Relaxed structures: SnSiGe2

Biaxial strain was applied to SnSiGe2 in the (010) plane. Positive strain is tensile. Indices refer to the conventional cell of the ordered crystal (Pmm2). The atoms and the rest of the lattice relaxed, so that the only stress is the imposed one.

SnSiGe2 (Pmm2), -1% biaxial strain in the (010) plane, relaxed in r2SCAN (VASP):
{"group": "Pmm2", "cell": {"a": 4.083, "b": 4.158, "c": 17.362}, "sites": [["Ge", "1a", 0, 0, 0.1652], ["Ge", "1a", 0, 0, 0.8319], ["Ge", "1b", 0, 0.5, 0.0869], ["Ge", "1b", 0, 0.5, 0.7532], ["Ge", "1c", 0.5, 0, 0.5957], ["Ge", "1d", 0.5, 0.5, 0.6735], ["Si", "1b", 0, 0.5, 0.4171], ["Si", "1c", 0.5, 0, 0.2413], ["Si", "1c", 0.5, 0, 0.9081], ["Sn", "1a", 0, 0, 0.5036], ["Sn", "1d", 0.5, 0.5, 0.3285], ["Sn", "1d", 0.5, 0.5, 0.995]]}

SnSiGe2 (Pmm2), -1% biaxial strain in the (010) plane, relaxed in PBEsol (GPAW):
{"group": "Pmm2", "cell": {"a": 4.078, "b": 4.168, "c": 17.321}, "sites": [["Ge", "1a", 0, 0, 0.165], ["Ge", "1a", 0, 0, 0.8319], ["Ge", "1b", 0, 0.5, 0.0871], ["Ge", "1b", 0, 0.5, 0.7535], ["Ge", "1c", 0.5, 0, 0.5956], ["Ge", "1d", 0.5, 0.5, 0.6732], ["Si", "1b", 0, 0.5, 0.4172], ["Si", "1c", 0.5, 0, 0.2416], ["Si", "1c", 0.5, 0, 0.9086], ["Sn", "1a", 0, 0, 0.5031], ["Sn", "1d", 0.5, 0.5, 0.3282], ["Sn", "1d", 0.5, 0.5, 0.9949]]}

SnSiGe2 (Pmm2), -2% biaxial strain in the (010) plane, relaxed in r2SCAN (VASP):
{"group": "Pmm2", "cell": {"a": 4.042, "b": 4.187, "c": 17.186}, "sites": [["Ge", "1a", 0, 0, 0.1646], ["Ge", "1a", 0, 0, 0.8314], ["Ge", "1b", 0, 0.5, 0.0875], ["Ge", "1b", 0, 0.5, 0.7538], ["Ge", "1c", 0.5, 0, 0.5965], ["Ge", "1d", 0.5, 0.5, 0.6733], ["Si", "1b", 0, 0.5, 0.4176], ["Si", "1c", 0.5, 0, 0.2415], ["Si", "1c", 0.5, 0, 0.9084], ["Sn", "1a", 0, 0, 0.5031], ["Sn", "1d", 0.5, 0.5, 0.3278], ["Sn", "1d", 0.5, 0.5, 0.9944]]}

SnSiGe2 (Pmm2), -2% biaxial strain in the (010) plane, relaxed in PBEsol (GPAW):
{"group": "Pmm2", "cell": {"a": 4.037, "b": 4.202, "c": 17.146}, "sites": [["Ge", "1a", 0, 0, 0.1643], ["Ge", "1a", 0, 0, 0.8314], ["Ge", "1b", 0, 0.5, 0.0878], ["Ge", "1b", 0, 0.5, 0.7541], ["Ge", "1c", 0.5, 0, 0.5965], ["Ge", "1d", 0.5, 0.5, 0.6728], ["Si", "1b", 0, 0.5, 0.4178], ["Si", "1c", 0.5, 0, 0.2419], ["Si", "1c", 0.5, 0, 0.9091], ["Sn", "1a", 0, 0, 0.5026], ["Sn", "1d", 0.5, 0.5, 0.3274], ["Sn", "1d", 0.5, 0.5, 0.9943]]}

SnSiGe2 (Pmm2), -3% biaxial strain in the (010) plane, relaxed in r2SCAN (VASP):
{"group": "Pmm2", "cell": {"a": 4.001, "b": 4.214, "c": 17.011}, "sites": [["Ge", "1a", 0, 0, 0.1642], ["Ge", "1a", 0, 0, 0.831], ["Ge", "1b", 0, 0.5, 0.0881], ["Ge", "1b", 0, 0.5, 0.7542], ["Ge", "1c", 0.5, 0, 0.5972], ["Ge", "1d", 0.5, 0.5, 0.673], ["Si", "1b", 0, 0.5, 0.4182], ["Si", "1c", 0.5, 0, 0.2418], ["Si", "1c", 0.5, 0, 0.9087], ["Sn", "1a", 0, 0, 0.5027], ["Sn", "1d", 0.5, 0.5, 0.3271], ["Sn", "1d", 0.5, 0.5, 0.9938]]}

SnSiGe2 (Pmm2), -3% biaxial strain in the (010) plane, relaxed in PBEsol (GPAW):
{"group": "Pmm2", "cell": {"a": 3.996, "b": 4.234, "c": 16.971}, "sites": [["Ge", "1a", 0, 0, 0.1637], ["Ge", "1a", 0, 0, 0.8308], ["Ge", "1b", 0, 0.5, 0.0884], ["Ge", "1b", 0, 0.5, 0.7548], ["Ge", "1c", 0.5, 0, 0.5975], ["Ge", "1d", 0.5, 0.5, 0.6725], ["Si", "1b", 0, 0.5, 0.4185], ["Si", "1c", 0.5, 0, 0.2422], ["Si", "1c", 0.5, 0, 0.9094], ["Sn", "1a", 0, 0, 0.5022], ["Sn", "1d", 0.5, 0.5, 0.3267], ["Sn", "1d", 0.5, 0.5, 0.9935]]}

SnSiGe2 (Pmm2), -3% biaxial strain in the (010) plane, other dimensions held, relaxed in r2SCAN (VASP):
{"group": "Pmm2", "cell": {"a": 4.001, "b": 4.137, "c": 17.011}, "sites": [["Ge", "1a", 0, 0, 0.1645], ["Ge", "1a", 0, 0, 0.8313], ["Ge", "1b", 0, 0.5, 0.0876], ["Ge", "1b", 0, 0.5, 0.7538], ["Ge", "1c", 0.5, 0, 0.5968], ["Ge", "1d", 0.5, 0.5, 0.6734], ["Si", "1b", 0, 0.5, 0.4177], ["Si", "1c", 0.5, 0, 0.2413], ["Si", "1c", 0.5, 0, 0.9082], ["Sn", "1a", 0, 0, 0.5033], ["Sn", "1d", 0.5, 0.5, 0.3277], ["Sn", "1d", 0.5, 0.5, 0.9943]]}

SnSiGe2 (Pmm2), -3% biaxial strain in the (010) plane, other dimensions held, relaxed in PBEsol (GPAW):
{"group": "Pmm2", "cell": {"a": 3.996, "b": 4.143, "c": 16.971}, "sites": [["Ge", "1a", 0, 0, 0.1643], ["Ge", "1a", 0, 0, 0.8313], ["Ge", "1b", 0, 0.5, 0.0878], ["Ge", "1b", 0, 0.5, 0.7541], ["Ge", "1c", 0.5, 0, 0.5967], ["Ge", "1d", 0.5, 0.5, 0.673], ["Si", "1b", 0, 0.5, 0.4178], ["Si", "1c", 0.5, 0, 0.2417], ["Si", "1c", 0.5, 0, 0.9088], ["Sn", "1a", 0, 0, 0.5028], ["Sn", "1d", 0.5, 0.5, 0.3274], ["Sn", "1d", 0.5, 0.5, 0.9943]]}
